Crystal record: NiOsAl2 (P-3m1)

NiOsAl2 was derived from OsAl (Pm-3m) by making a 3 + 3 superlattice of Os and Ni (111) planes.

Structure relaxed by r2SCAN in a DFT program. Relaxed separately: PBEsol.

Computing times, on virtual CPUs of a shared Intel Xeon server
Method | k-points | One run
r2SCAN | 8×8×3 | 75 s on 1 CPU
PBEsol | 8×8×3 | 49 s on 1 CPU
r2SCAN+SOC | 8×8×3 | 2.5 min on 2 CPUs
PBEsol+DMFT (w2dynamics) | 10×10×4 | not given
One run is the wall time to compute the 12-atom cell from scratch, at fixed geometry with those k-points, plus any analysis of its bands, orbitals and charges, which differs between methods. DMFT's k-points and times are for primitive cells, which can have fewer atoms, and one run covers its bands and all the iterations of its loop.

The properties listed below are for a state with no moment on Ni. The resistivity is only the part that phonons cause in a perfect, ordered crystal, by the Boltzmann equation with harmonic phonons and no thermal expansion. In tests, half of 74 compounds measured 1.1 to 2 times r2SCAN's value, or 1.2 to 2.1 times PBEsol's, in part from their defects. A quarter measured more, carbides often several times as much, and a few about a third less than was computed. Spin-orbit coupling is left out, and can matter with Os: in tests with Ta, W, Re, Ir and Pt, leaving it out put the resistivity 4 to 36% low. The mean over directions is the inverse of the mean conductivity, and is near a polycrystal's value.

Property | Method and value
Formation energy (eV/atom) | r2SCAN gives −0.565, PBEsol gives −0.508
Volume per atom (Å³) | r2SCAN gives 12.74, PBEsol gives 12.70
Resistivity from phonons at 300 K (mean over directions), in μΩ cm | r2SCAN gives 21.00, PBEsol gives 22.09
Bulk modulus (GPa) | PBEsol gives 205

It has no band gap in r2SCAN, and the states at the Fermi level are mainly Ni d, Os d and Al p. Dynamical mean-field theory (PBEsol+DMFT in w2dynamics; U = 8.5 eV and J = 0.93 eV on Ni d) describes the paramagnet at 600 K. Such results depend on U and J. The paramagnet is a Fermi liquid. It has a mass enhancement of 1.1 and no large unscreened d moment.

At 0 K, r2SCAN finds no imaginary vibration in a supercell of 384 atoms.

data_NiOsAl2
_symmetry_space_group_name_H-M 'P-3m1'
_symmetry_Int_Tables_number 164
_cell_length_a 4.162
_cell_length_b 4.162
_cell_length_c 10.191
_cell_angle_alpha 90
_cell_angle_beta 90
_cell_angle_gamma 120
loop_
_atom_site_label
_atom_site_fract_x
_atom_site_fract_y
_atom_site_fract_z
Al1 0.3333 0.6667 0.4213
Al2 0.6667 0.3333 0.0834
Al3 0 0 0.2539
Ni1 0.6667 0.3333 0.3381
Os1 0.3333 0.6667 0.1772
Os2 0 0 0
Ni2 0 0 0.5